Relaxed structures: SrZrO3

Films of SrZrO3 with (001) faces were cut to different thicknesses. Each has the bulk's composition, and bare surfaces. The in-plane lattice was held at the bulk's, and all atoms relaxed.

The (001) surface of SrZrO3 (Pnma), 5.8 Å film, relaxed in PBE (VASP):
20
Lattice="5.8819 0 0 0 8.264 0 0 0 18.4231" pbc="T T F"
O 1.802 0.049 6.822
O 1.802 4.083 6.822
Sr 3.065 6.198 7.241
O 5.65 6.198 7.441
Sr 3.015 2.066 7.635
O 5.667 2.066 7.922
Zr 0.209 4.189 7.934
Zr 0.209 8.207 7.934
O 3.995 4.28 8.714
O 3.995 8.116 8.714
O 1.054 4.28 9.709
O 1.054 8.116 9.709
O 2.726 2.066 10.501
Zr 3.15 4.189 10.489
Zr 3.15 8.207 10.489
Sr 0.074 2.066 10.788
O 2.709 6.198 10.982
Sr 0.125 6.198 11.182
O 4.743 0.049 11.602
O 4.743 4.083 11.602

The (001) surface of SrZrO3 (Pnma), 8.7 Å film, relaxed in PBE (VASP):
30
Lattice="5.8819 0 0 0 8.264 0 0 0 21.3379" pbc="T T F"
O 1.9 0.04 6.828
O 1.9 4.092 6.828
O 5.614 6.198 7.318
Sr 3.097 6.198 7.557
Sr 3.099 2.066 7.728
O 5.736 2.066 7.819
Zr 0.23 4.201 7.792
Zr 0.23 8.195 7.792
O 4.148 4.267 8.945
O 4.148 8.129 8.945
O 1.149 4.439 9.546
O 1.149 7.958 9.546
O 2.706 2.066 10.292
Sr 0.135 2.066 10.555
Zr 2.941 0 10.669
Zr 2.941 4.132 10.669
Sr 5.747 6.198 10.783
O 3.176 6.198 11.046
O 4.733 0.306 11.792
O 4.733 3.826 11.792
O 1.734 0.135 12.393
O 1.734 3.997 12.393
Zr 5.652 0.069 13.546
Zr 5.652 4.063 13.546
O 0.146 6.198 13.519
Sr 2.782 6.198 13.61
Sr 2.785 2.066 13.781
O 0.268 2.066 14.02
O 3.982 4.172 14.51
O 3.982 8.225 14.51

The (001) surface of SrZrO3 (Pnma), 11.7 Å film, relaxed in PBE (VASP):
40
Lattice="5.8819 0 0 0 8.264 0 0 0 24.2528" pbc="T T F"
O 1.889 0.046 6.829
O 1.889 4.086 6.829
O 5.629 6.198 7.339
Sr 3.085 6.198 7.474
Sr 3.087 2.066 7.697
O 5.671 2.066 7.775
Zr 0.22 4.181 7.804
Zr 0.22 8.215 7.804
O 4.115 4.315 8.928
O 4.115 8.081 8.928
O 1.091 4.377 9.568
O 1.091 8.019 9.568
O 2.725 2.066 10.238
Zr 2.977 0.012 10.62
Zr 2.977 4.12 10.62
Sr 0.161 2.066 10.727
Sr 5.683 6.198 10.727
O 3.013 6.198 11.021
O 4.59 0.304 11.889
O 4.59 3.828 11.889
O 1.649 0.304 12.364
O 1.649 3.828 12.364
O 0.072 6.198 13.231
Sr 3.101 2.066 13.526
Sr 2.742 6.198 13.525
Zr 0.036 0.012 13.633
Zr 0.036 4.12 13.633
O 5.666 2.066 14.015
O 4.032 4.377 14.684
O 4.032 8.019 14.684
O 1.174 4.315 15.324
O 1.174 8.081 15.324
Zr 3.161 4.181 16.448
Zr 3.161 8.215 16.448
O 2.73 2.066 16.478
Sr 0.146 2.066 16.556
Sr 0.144 6.198 16.779
O 2.688 6.198 16.914
O 4.83 0.046 17.423
O 4.83 4.086 17.423
